Relaxed structures: Ti3NbCo8

Biaxial strain was applied to Ti3NbCo8 in the (11-20) plane. Positive strain is tensile. Indices refer to the conventional cell of the ordered crystal (R3m). On the cubic axes of the simpler crystal in which Ti and Nb aren't told apart, (11-20) is of the type {110}. The atoms and the rest of the lattice relaxed, so that the only stress is the imposed one.

Ti3NbCo8 (R3m), -3% biaxial strain in the (11-20) plane, relaxed in PBEsol (GPAW):
{"group": "Cm", "cell": {"a": 7.824, "b": 4.765, "c": 7.824, "beta": 109.47}, "sites": [["Co", "2a", 0.0605, 0.5, 0.1886], ["Co", "2a", 0.0634, 0, 0.6863], ["Co", "2a", 0.3119, 0.5, 0.4383], ["Co", "2a", 0.3125, 0, 0.9374], ["Co", "4b", 0.3113, 0.249, 0.1864], ["Co", "4b", 0.314, 0.2504, 0.6886], ["Nb", "2a", 0.1235, 0, 0.3717], ["Ti", "2a", 0.0034, 0.5, 0.5047], ["Ti", "2a", 0.1253, 0.5, 0.88], ["Ti", "2a", 0.4988, 0.5, 0.993]]}

Ti3NbCo8 (R3m), -1.5% biaxial strain in the (11-20) plane, relaxed in PBEsol (GPAW) (doubtful):
{"group": "Cm", "cell": {"a": 7.945, "b": 4.708, "c": 7.945, "beta": 109.47}, "sites": [["Co", "2a", 0.0609, 0.5, 0.1893], ["Co", "2a", 0.063, 0, 0.688], ["Co", "2a", 0.3136, 0.5, 0.4383], ["Co", "2a", 0.3138, 0, 0.9374], ["Co", "4b", 0.3112, 0.2489, 0.186], ["Co", "4b", 0.3128, 0.2503, 0.6875], ["Nb", "2a", 0.1235, 0, 0.3711], ["Ti", "2a", 0.0027, 0.5, 0.5055], ["Ti", "2a", 0.126, 0.5, 0.88], ["Ti", "2a", 0.4984, 0.5, 0.9933]]}

Ti3NbCo8 (R3m), +1.5% biaxial strain in the (11-20) plane, relaxed in PBEsol (GPAW) (doubtful):
{"group": "Cm", "cell": {"a": 8.187, "b": 4.608, "c": 8.187, "beta": 109.47}, "sites": [["Co", "2a", 0.1863, 0, 0.5618], ["Co", "2a", 0.1871, 0.5, 0.0627], ["Co", "2a", 0.4379, 0, 0.8133], ["Co", "2a", 0.438, 0.5, 0.3112], ["Co", "4b", 0.1865, 0.2515, 0.8128], ["Co", "4b", 0.1887, 0.2502, 0.3134], ["Nb", "2a", 0.3767, 0.5, 0.6303], ["Ti", "2a", 0.0029, 0, 0.0067], ["Ti", "2a", 0.3723, 0, 0.1196], ["Ti", "2a", 0.4984, 0, 0.4921]]}

Ti3NbCo8 (R3m), +3% biaxial strain in the (11-20) plane, relaxed in PBEsol (GPAW) (doubtful):
{"group": "Cm", "cell": {"a": 8.308, "b": 4.561, "c": 8.308, "beta": 109.47}, "sites": [["Co", "2a", 0.0613, 0, 0.6891], ["Co", "2a", 0.0629, 0.5, 0.1846], ["Co", "2a", 0.3121, 0, 0.9372], ["Co", "2a", 0.3134, 0.5, 0.4381], ["Co", "4b", 0.3104, 0.2496, 0.6862], ["Co", "4b", 0.3152, 0.2482, 0.1882], ["Nb", "2a", 0.1231, 0, 0.3685], ["Ti", "2a", 0.0011, 0.5, 0.5097], ["Ti", "2a", 0.1289, 0.5, 0.8809], ["Ti", "2a", 0.496, 0.5, 0.993]]}

Ti3NbCo8 (R3m), +3% biaxial strain in the (11-20) plane, other dimensions held, relaxed in PBEsol (GPAW):
{"group": "Cm", "cell": {"a": 8.308, "b": 4.657, "c": 8.308, "beta": 109.47}, "sites": [["Co", "2a", 0.062, 0, 0.6879], ["Co", "2a", 0.0621, 0.5, 0.1863], ["Co", "2a", 0.3122, 0, 0.9373], ["Co", "2a", 0.3131, 0.5, 0.4382], ["Co", "4b", 0.3114, 0.2496, 0.6866], ["Co", "4b", 0.3142, 0.2482, 0.188], ["Nb", "2a", 0.123, 0, 0.3683], ["Ti", "2a", 0.0015, 0.5, 0.5089], ["Ti", "2a", 0.1284, 0.5, 0.8814], ["Ti", "2a", 0.4965, 0.5, 0.9927]]}
